Relaxed structures: CrN

Biaxial strain was applied to CrN in the (001) plane. Positive strain is tensile. The atoms and the rest of the lattice relaxed, so that the only stress is the imposed one.

CrN (I4/mmm), -1% biaxial strain in the (001) plane, spin-polarized, relaxed in PBEsol (VASP):
{"group": "I4/mmm", "cell": {"a": 2.855, "c": 4.071}, "sites": [["Cr", "2a", 0, 0, 0], ["N", "2b", 0, 0, 0.5]]}

CrN (I4/mmm), -0.5% biaxial strain in the (001) plane, spin-polarized, relaxed in PBEsol (VASP):
{"group": "I4/mmm", "cell": {"a": 2.87, "c": 4.065}, "sites": [["Cr", "2a", 0, 0, 0], ["N", "2b", 0, 0, 0.5]]}

CrN (I4/mmm), +0.5% biaxial strain in the (001) plane, spin-polarized, relaxed in PBEsol (VASP):
{"group": "I4/mmm", "cell": {"a": 2.899, "c": 4.054}, "sites": [["Cr", "2a", 0, 0, 0], ["N", "2b", 0, 0, 0.5]]}

CrN (I4/mmm), +1% biaxial strain in the (001) plane, spin-polarized, relaxed in PBEsol (VASP):
{"group": "I4/mmm", "cell": {"a": 2.913, "c": 4.048}, "sites": [["Cr", "2a", 0, 0, 0], ["N", "2b", 0, 0, 0.5]]}

CrN (I4/mmm), +1% biaxial strain in the (001) plane, other dimensions held, spin-polarized, relaxed in PBEsol (VASP):
{"group": "I4/mmm", "cell": {"a": 2.913, "c": 4.059}, "sites": [["Cr", "2a", 0, 0, 0], ["N", "2b", 0, 0, 0.5]]}
